Relaxed structures: Ir2In3

In Ir2In3, every Ir atom was replaced by Ni, Rh or Au. Each began in the structure of Ir2In3, and the atoms and the lattice relaxed within its symmetry.

Ir2In3 (P-3m1), relaxed in LDA (VASP):
{"group": "P-3m1", "cell": {"a": 4.457, "c": 5.468}, "sites": [["In", "1a", 0, 0, 0], ["In", "2d", "1/3", "2/3", 0.6421], ["Ir", "2d", "1/3", "2/3", 0.1485]]}

Ir2In3 (P-3m1), relaxed in MS-PBEl (VASP):
{"group": "P-3m1", "cell": {"a": 4.503, "c": 5.501}, "sites": [["In", "1a", 0, 0, 0], ["In", "2d", "1/3", "2/3", 0.6416], ["Ir", "2d", "1/3", "2/3", 0.1462]]}

Rh2In3 (P-3m1), relaxed in LDA (VASP):
{"group": "P-3m1", "cell": {"a": 4.423, "c": 5.438}, "sites": [["In", "1a", 0, 0, 0], ["In", "2d", "1/3", "2/3", 0.6449], ["Rh", "2d", "1/3", "2/3", 0.1483]]}

Au2In3 (P-3m1), relaxed in LDA (VASP):
{"group": "P-3m1", "cell": {"a": 4.498, "c": 6.264}, "sites": [["Au", "2d", "1/3", "2/3", 0.1992], ["In", "1a", 0, 0, 0], ["In", "2d", "1/3", "2/3", 0.6563]]}

Au2In3 (P-3m1), relaxed in r2SCAN+SOC (our DFT code):
{"group": "P-3m1", "cell": {"a": 4.551, "c": 6.42}, "sites": [["Au", "2d", "1/3", "2/3", 0.2071], ["In", "1a", 0, 0, 0], ["In", "2d", "1/3", "2/3", 0.6585]]}

Au2In3 (P-3m1), relaxed in MS-PBEl (VASP):
{"group": "P-3m1", "cell": {"a": 4.552, "c": 6.375}, "sites": [["Au", "2d", "1/3", "2/3", 0.2019], ["In", "1a", 0, 0, 0], ["In", "2d", "1/3", "2/3", 0.6563]]}

Au2In3 (P-3m1), held on the lattice of Ir2In3, relaxed in r2SCAN (our DFT code):
{"group": "P-3m1", "cell": {"a": 4.508, "c": 5.522}, "sites": [["Au", "2d", "1/3", "2/3", 0.1876], ["In", "1a", 0, 0, 0], ["In", "2d", "1/3", "2/3", 0.6644]]}

Au2In3 (P-3m1), held on the lattice of Ir2In3, relaxed in PBEsol (our DFT code):
{"group": "P-3m1", "cell": {"a": 4.488, "c": 5.496}, "sites": [["Au", "2d", "1/3", "2/3", 0.1827], ["In", "1a", 0, 0, 0], ["In", "2d", "1/3", "2/3", 0.6611]]}

Au2In3 (P-3m1), held on the lattice of Ir2In3, relaxed in LDA (VASP):
{"group": "P-3m1", "cell": {"a": 4.457, "c": 5.468}, "sites": [["Au", "2d", "1/3", "2/3", 0.1836], ["In", "1a", 0, 0, 0], ["In", "2d", "1/3", "2/3", 0.6617]]}

Au2In3 (P-3m1), held on the lattice of Ir2In3, relaxed in r2SCAN+SOC (our DFT code):
{"group": "P-3m1", "cell": {"a": 4.512, "c": 5.515}, "sites": [["Au", "2d", "1/3", "2/3", 0.1885], ["In", "1a", 0, 0, 0], ["In", "2d", "1/3", "2/3", 0.6654]]}

Au2In3 (P-3m1), held on the lattice of Ir2In3, relaxed in HSE06 (our DFT code):
{"group": "P-3m1", "cell": {"a": 4.499, "c": 5.512}, "sites": [["Au", "2d", "1/3", "2/3", 0.1826], ["In", "1a", 0, 0, 0], ["In", "2d", "1/3", "2/3", 0.66]]}
